Relaxed structures: Ta3Ga2

Biaxial strain was applied to Ta3Ga2 in the (110) plane. Positive strain is tensile. The atoms and the rest of the lattice relaxed, so that the only stress is the imposed one.

Ta3Ga2 (P4/mbm), relaxed in PBE (VASP):
{"group": "P4/mbm", "cell": {"a": 6.904, "c": 3.515}, "sites": [["Ga", "4g", 0.1262, 0.3738, 0], ["Ta", "2a", 0, 0, 0], ["Ta", "4h", 0.1752, 0.6752, 0.5]]}

Ta3Ga2 (P4/mbm), -2% biaxial strain in the (110) plane, relaxed in PBE (VASP):
{"group": "Cmmm", "cell": {"a": 9.568, "b": 9.919, "c": 3.445}, "sites": [["Ga", "4g", 0.126, 0.5, 0], ["Ga", "4i", 0, 0.1257, 0], ["Ta", "4e", 0.25, 0.25, 0], ["Ta", "4h", 0.1739, 0, 0.5], ["Ta", "4j", 0, 0.3236, 0.5]]}

Ta3Ga2 (P4/mbm), -1% biaxial strain in the (110) plane, relaxed in PBE (VASP):
{"group": "Cmmm", "cell": {"a": 9.666, "b": 9.839, "c": 3.48}, "sites": [["Ga", "4g", 0.1261, 0.5, 0], ["Ga", "4i", 0, 0.1259, 0], ["Ta", "4e", 0.25, 0.25, 0], ["Ta", "4h", 0.1746, 0, 0.5], ["Ta", "4j", 0, 0.3241, 0.5]]}

Ta3Ga2 (P4/mbm), +1% biaxial strain in the (110) plane, relaxed in PBE (VASP):
{"group": "Cmmm", "cell": {"a": 9.691, "b": 9.861, "c": 3.55}, "sites": [["Ga", "4g", 0.1265, 0, 0], ["Ga", "4i", 0, 0.3737, 0], ["Ta", "4e", 0.25, 0.25, 0], ["Ta", "4h", 0.1746, 0.5, 0.5], ["Ta", "4j", 0, 0.1758, 0.5]]}

Ta3Ga2 (P4/mbm), +2% biaxial strain in the (110) plane, relaxed in PBE (VASP):
{"group": "Cmmm", "cell": {"a": 9.622, "b": 9.959, "c": 3.585}, "sites": [["Ga", "4g", 0.127, 0, 0], ["Ga", "4i", 0, 0.3737, 0], ["Ta", "4e", 0.25, 0.25, 0], ["Ta", "4h", 0.1738, 0.5, 0.5], ["Ta", "4j", 0, 0.1763, 0.5]]}

Ta3Ga2 (P4/mbm), +2% biaxial strain in the (110) plane, relaxed in r2SCAN (VASP):
{"group": "Cmmm", "cell": {"a": 9.558, "b": 9.893, "c": 3.569}, "sites": [["Ga", "4g", 0.1266, 0, 0], ["Ga", "4i", 0, 0.3741, 0], ["Ta", "4e", 0.25, 0.25, 0], ["Ta", "4h", 0.1741, 0.5, 0.5], ["Ta", "4j", 0, 0.1765, 0.5]]}

Ta3Ga2 (P4/mbm), +2% biaxial strain in the (110) plane, other dimensions held, relaxed in PBE (VASP):
{"group": "Cmmm", "cell": {"a": 9.764, "b": 9.959, "c": 3.585}, "sites": [["Ga", "4g", 0.1267, 0, 0], ["Ga", "4i", 0, 0.3736, 0], ["Ta", "4e", 0.25, 0.25, 0], ["Ta", "4h", 0.1744, 0.5, 0.5], ["Ta", "4j", 0, 0.1759, 0.5]]}
